Relaxed structures: In3P2As

Biaxial strain was applied to In3P2As in the (001) plane. Positive strain is tensile. Indices refer to the conventional cell of the ordered crystal (Cm). On the cubic axes of the simpler crystal in which P and As aren't told apart, (001) is of the type {331}. The atoms and the rest of the lattice relaxed, so that the only stress is the imposed one.

In3P2As (Cm), -1% biaxial strain in the (001) plane, relaxed in PBEsol (VASP):
{"group": "Cm", "cell": {"a": 18.118, "b": 4.168, "c": 8.479, "beta": 103.22}, "sites": [["As", "2a", 0.2507, 0, 0.8732], ["As", "2a", 0.4178, 0.5, 0.2109], ["In", "2a", 0.0007, 0, 0.9955], ["In", "2a", 0.0021, 0, 0.5048], ["In", "2a", 0.1631, 0.5, 0.8306], ["In", "2a", 0.1654, 0.5, 0.3332], ["In", "2a", 0.3302, 0, 0.1714], ["In", "2a", 0.3354, 0, 0.6611], ["P", "2a", 0.0837, 0.5, 0.0425], ["P", "2a", 0.0839, 0.5, 0.5419], ["P", "2a", 0.2485, 0, 0.3774], ["P", "2a", 0.4185, 0.5, 0.7075]]}

In3P2As (Cm), -2% biaxial strain in the (001) plane, relaxed in PBEsol (VASP):
{"group": "Cm", "cell": {"a": 17.935, "b": 4.126, "c": 8.54, "beta": 103.15}, "sites": [["As", "2a", 0.2514, 0, 0.8739], ["As", "2a", 0.4185, 0.5, 0.2116], ["In", "2a", 0.0001, 0, 0.9948], ["In", "2a", 0.0017, 0, 0.5044], ["In", "2a", 0.1627, 0.5, 0.8303], ["In", "2a", 0.1647, 0.5, 0.3325], ["In", "2a", 0.3297, 0, 0.1709], ["In", "2a", 0.3348, 0, 0.6602], ["P", "2a", 0.0842, 0.5, 0.043], ["P", "2a", 0.0845, 0.5, 0.5427], ["P", "2a", 0.2489, 0, 0.3777], ["P", "2a", 0.4189, 0.5, 0.708]]}

In3P2As (Cm), -3% biaxial strain in the (001) plane, relaxed in PBEsol (VASP):
{"group": "Cm", "cell": {"a": 17.752, "b": 4.084, "c": 8.608, "beta": 103.12}, "sites": [["As", "2a", 0.0806, 0, 0.7874], ["As", "2a", 0.2477, 0.5, 0.1249], ["In", "2a", 0.0007, 0, 0.0062], ["In", "2a", 0.166, 0.5, 0.3408], ["In", "2a", 0.1707, 0.5, 0.8293], ["In", "2a", 0.3361, 0, 0.6686], ["In", "2a", 0.3378, 0, 0.1701], ["In", "2a", 0.4987, 0.5, 0.4956], ["P", "2a", 0.0808, 0, 0.2917], ["P", "2a", 0.2508, 0.5, 0.6222], ["P", "2a", 0.4146, 0, 0.4564], ["P", "2a", 0.4154, 0, 0.9569]]}

In3P2As (Cm), -3% biaxial strain in the (001) plane, other dimensions held, relaxed in PBEsol (VASP):
{"group": "Cm", "cell": {"a": 17.752, "b": 4.084, "c": 8.409, "beta": 102.94}, "sites": [["As", "2a", 0.2515, 0, 0.8742], ["As", "2a", 0.4185, 0.5, 0.212], ["In", "2a", 0.0001, 0, 0.9945], ["In", "2a", 0.0019, 0, 0.5046], ["In", "2a", 0.1628, 0.5, 0.83], ["In", "2a", 0.1647, 0.5, 0.3317], ["In", "2a", 0.3297, 0, 0.1711], ["In", "2a", 0.3349, 0, 0.6599], ["P", "2a", 0.084, 0.5, 0.0429], ["P", "2a", 0.0846, 0.5, 0.5427], ["P", "2a", 0.2486, 0, 0.3781], ["P", "2a", 0.4187, 0.5, 0.7081]]}
